Relaxed structures: Zr3As2

The outermost plane of Zr on both faces of a (001) film of Zr3As2 was replaced by Ti, Hf or Ta. The film has 20 atoms in its cell. They relaxed, at the in-plane lattice that an earlier step gave it.

A (001) film of Zr3As2, about 10 Å thick, relaxed in PBEsol:
20
Lattice="10.4844 0 0 0 3.7181 0 0 0 22.1509" pbc="T T F"
Zr 7.39 0.93 6.75
As 10.091 0.93 6.659
Zr 4.941 2.789 7.404
Zr 1.207 2.789 7.807
As 3.232 0.93 8.455
As 7.309 2.789 8.717
Zr 9.207 0.93 9.236
Zr 5.7 0.93 9.866
As 0.335 2.789 10.305
Zr 3.009 2.789 10.558
Zr 8.252 2.789 11.593
As 5.577 2.789 11.846
Zr 0.457 0.93 12.285
Zr 3.965 0.93 12.915
As 2.067 2.789 13.434
As 8.474 0.93 13.696
Zr 6.449 2.789 14.344
Zr 10.183 2.789 14.747
Zr 2.148 0.93 15.401
As 4.849 0.93 15.492

A (001) film of Zr3As2, about 10 Å thick, with Ti for the outermost Zr, spin-polarized, relaxed in PBEsol:
20
Lattice="10.4844 0 0 0 3.7181 0 0 0 21.8332" pbc="T T F"
As 10.001 0.93 6.542
Ti 7.405 0.93 6.797
Zr 5.006 2.789 7.225
Zr 1.181 2.789 7.635
As 3.248 0.93 8.231
As 7.321 2.789 8.572
Zr 9.194 0.93 9.119
Zr 5.704 0.93 9.711
As 0.345 2.789 10.144
Zr 3.019 2.789 10.352
Zr 8.261 2.789 11.481
As 5.587 2.789 11.689
Zr 0.461 0.93 12.122
Zr 3.951 0.93 12.715
As 2.079 2.789 13.262
As 8.49 0.93 13.602
Zr 6.423 2.789 14.198
Zr 10.248 2.789 14.608
Ti 2.162 0.93 15.036
As 4.759 0.93 15.292

A (001) film of Zr3As2, about 10 Å thick, with Hf for the outermost Zr, relaxed in PBEsol:
20
Lattice="10.4844 0 0 0 3.7181 0 0 0 21.8332" pbc="T T F"
As 10.069 0.93 6.494
Hf 7.389 0.93 6.626
Zr 4.961 2.789 7.235
Zr 1.192 2.789 7.641
As 3.235 0.93 8.268
As 7.315 2.789 8.578
Zr 9.208 0.93 9.09
Zr 5.699 0.93 9.709
As 0.341 2.789 10.144
Zr 3.014 2.789 10.379
Zr 8.256 2.789 11.454
As 5.583 2.789 11.689
Zr 0.457 0.93 12.124
Zr 3.966 0.93 12.743
As 2.072 2.789 13.255
As 8.477 0.93 13.565
Zr 6.434 2.789 14.193
Zr 10.203 2.789 14.598
Hf 2.146 0.93 15.207
As 4.827 0.93 15.339

A (001) film of Zr3As2, about 10 Å thick, with Ta for the outermost Zr, relaxed in PBEsol:
20
Lattice="10.4844 0 0 0 3.7181 0 0 0 21.8332" pbc="T T F"
As 9.98 0.93 6.479
Ta 7.375 0.93 6.86
Zr 5.051 2.789 7.198
Zr 1.177 2.789 7.604
As 3.24 0.93 8.22
As 7.32 2.789 8.666
Zr 9.211 0.93 9.096
Zr 5.684 0.93 9.726
As 0.355 2.789 10.125
Zr 3.029 2.789 10.357
Zr 8.271 2.789 11.476
As 5.597 2.789 11.708
Zr 0.442 0.93 12.107
Zr 3.969 0.93 12.738
As 2.078 2.789 13.167
As 8.482 0.93 13.613
Zr 6.419 2.789 14.229
Zr 10.293 2.789 14.635
Ta 2.133 0.93 14.973
As 4.738 0.93 15.354
